Relaxed structures: SrNi2As2

Biaxial strain was applied to SrNi2As2 in the (001) plane. Positive strain is tensile. Indices refer to the conventional cell of the ordered crystal (I4/mmm). The atoms and the rest of the lattice relaxed, so that the only stress is the imposed one.

SrNi2As2 (I4/mmm), -2.4% biaxial strain in the (001) plane, relaxed in PBE (Quantum ESPRESSO):
{"group": "I4/mmm", "cell": {"a": 4.058, "c": 11.121}, "sites": [["As", "4e", 0, 0, 0.3589], ["Ni", "4d", 0, 0.5, 0.25], ["Sr", "2a", 0, 0, 0]]}

SrNi2As2 (I4/mmm), -1.2% biaxial strain in the (001) plane, relaxed in PBE (Quantum ESPRESSO):
{"group": "I4/mmm", "cell": {"a": 4.108, "c": 10.858}, "sites": [["As", "4e", 0, 0, 0.3589], ["Ni", "4d", 0, 0.5, 0.25], ["Sr", "2a", 0, 0, 0]]}

SrNi2As2 (I4/mmm), +1.2% biaxial strain in the (001) plane, relaxed in PBE (Quantum ESPRESSO):
{"group": "I4/mmm", "cell": {"a": 4.208, "c": 10.355}, "sites": [["As", "4e", 0, 0, 0.3599], ["Ni", "4d", 0, 0.5, 0.25], ["Sr", "2a", 0, 0, 0]]}

SrNi2As2 (I4/mmm), +2.4% biaxial strain in the (001) plane, relaxed in PBE (Quantum ESPRESSO):
{"group": "I4/mmm", "cell": {"a": 4.258, "c": 10.215}, "sites": [["As", "4e", 0, 0, 0.3592], ["Ni", "4d", 0, 0.5, 0.25], ["Sr", "2a", 0, 0, 0]]}

SrNi2As2 (I4/mmm), +2.4% biaxial strain in the (001) plane, other dimensions held, relaxed in PBE (Quantum ESPRESSO):
{"group": "I4/mmm", "cell": {"a": 4.258, "c": 10.654}, "sites": [["As", "4e", 0, 0, 0.3549], ["Ni", "4d", 0, 0.5, 0.25], ["Sr", "2a", 0, 0, 0]]}
